Relaxed structures: In7GaAs7Sb

One point defect at a time was put into In7GaAs7Sb: As vacancy (site 4 of 5); In vacancy (site 4 of 5). The perfect cell has 32 atoms. Its lattice was held, and the atoms relaxed.

A neutral As vacancy (site 4 of 5) in In7GaAs7Sb (Cm), 32-atom cell, relaxed in r2SCAN:
31
Lattice="0 8.6387 0 6.0907 -4.3194 -8.6487 -6.1057 -4.3194 -8.6593" pbc="T T T"
In -1.237 -6.274 -15.33
In -1.237 -2.365 -15.33
As 0.03 0 -15.296
As -2.912 -6.443 -13.15
As -2.912 -2.196 -13.15
In 1.481 0 -13.107
In 1.658 -4.319 -12.616
In -1.724 -2.184 -10.779
In 4.504 -2.059 -10.815
In 4.504 2.059 -10.815
In -1.724 2.184 -10.779
As -0.127 -4.319 -10.699
Sb 0.021 0 -10.709
As -3.285 -2.147 -8.599
As 2.995 -2.044 -8.623
Ga 1.577 0 -8.573
As 2.995 2.044 -8.623
As -3.285 2.147 -8.599
In 1.553 4.319 -8.574
Ga -4.492 4.319 -8.531
In -5.111 0 -8.265
In -1.527 -2.12 -6.614
As 0.073 0 -6.608
In -1.527 2.12 -6.614
As -0.034 4.319 -6.455
As -3.044 -2.171 -4.407
In 1.609 0 -4.435
As -3.044 2.171 -4.407
In 1.652 4.319 -4.377
As 0.052 4.319 -2.158
Sb 0.076 0 -2.067

A neutral As vacancy (site 4 of 5) in In7GaAs7Sb (Cm), 32-atom cell, relaxed in PBEsol:
31
Lattice="0 8.6032 0 6.0729 -4.3016 -8.6273 -6.0828 -4.3016 -8.6343" pbc="T T T"
In -1.229 -6.215 -15.27
In -1.229 -2.388 -15.27
As 0.012 0 -15.257
As -2.897 -6.414 -13.11
As -2.897 -2.19 -13.11
In 1.476 0 -13.083
In 1.621 -4.302 -12.625
In 4.487 -2.049 -10.792
In 4.487 2.049 -10.792
As -0.119 -4.302 -10.665
In -1.712 -2.177 -10.746
Sb 0.028 0 -10.683
In -1.712 2.177 -10.746
As -3.272 -2.136 -8.577
As 2.999 -2.032 -8.594
As 2.999 2.032 -8.594
As -3.272 2.136 -8.577
In 1.565 4.302 -8.551
Ga 1.575 0 -8.548
Ga -4.479 4.302 -8.5
In -5.064 0 -8.25
In -1.52 -2.111 -6.595
As 0.075 0 -6.586
In -1.52 2.111 -6.595
As -0.03 4.302 -6.442
As -3.036 -2.163 -4.401
In 1.598 0 -4.414
As -3.036 2.163 -4.401
In 1.651 4.302 -4.368
As 0.059 4.302 -2.156
Sb 0.072 0 -2.057

A neutral In vacancy (site 4 of 5) in In7GaAs7Sb (Cm), 32-atom cell, relaxed in r2SCAN:
31
Lattice="0 8.6387 0 6.0907 -4.3194 -8.6487 -6.1057 -4.3194 -8.6593" pbc="T T T"
As -0.05 0 -15.249
As -0.05 -4.319 -15.109
In 1.583 0 -13.114
In 1.505 -4.319 -12.964
As -0.038 -4.319 -10.8
In -1.71 -2.26 -10.843
In -1.71 2.26 -10.843
Sb -0.006 0 -10.747
As 2.999 -2.085 -8.652
As 2.999 2.085 -8.652
As -3.135 -2.253 -8.586
In -4.6 0 -8.623
Ga 1.582 0 -8.557
As -3.135 2.253 -8.586
Ga -4.563 4.319 -8.576
In 1.5 4.319 -8.63
In -1.411 -2.081 -6.529
As 0.241 0 -6.473
In -1.411 2.081 -6.529
As 0.009 4.319 -6.453
In 4.476 -2.13 -6.418
In 4.476 2.13 -6.418
As -2.994 -2.134 -4.374
As -2.994 2.134 -4.374
As 2.817 -1.965 -4.304
As 2.817 1.965 -4.304
In 1.602 4.319 -4.306
Sb 0.398 0 -2.372
In -1.499 2.162 -2.169
As 0.023 4.319 -2.16
In -1.499 6.477 -2.169

A neutral In vacancy (site 4 of 5) in In7GaAs7Sb (Cm), 32-atom cell, relaxed in PBEsol:
31
Lattice="0 8.6032 0 6.0729 -4.3016 -8.6273 -6.0828 -4.3016 -8.6343" pbc="T T T"
As -0.064 0 -15.204
As -0.056 -4.302 -15.063
In 1.575 0 -13.078
In 1.499 -4.302 -12.924
As -0.046 -4.302 -10.769
In -1.721 -2.25 -10.829
In -1.721 2.25 -10.829
Sb -0.018 0 -10.72
As -3.117 -2.243 -8.556
As 2.997 -2.079 -8.638
In -4.581 0 -8.594
As 2.997 2.079 -8.638
As -3.117 2.243 -8.556
Ga -4.56 4.302 -8.566
In 1.495 4.302 -8.606
Ga 1.572 0 -8.53
In -1.386 -2.058 -6.506
In -1.386 2.058 -6.506
In 4.443 -2.119 -6.389
As 0.298 0 -6.387
In 4.443 2.119 -6.389
As 0.016 4.302 -6.425
As -2.977 -2.124 -4.362
As -2.977 2.124 -4.362
As 2.747 -1.889 -4.291
As 2.747 1.889 -4.291
In 1.632 4.302 -4.292
Sb 0.475 0 -2.451
In -1.472 2.132 -2.168
As 0.035 4.302 -2.159
In -1.472 6.471 -2.168
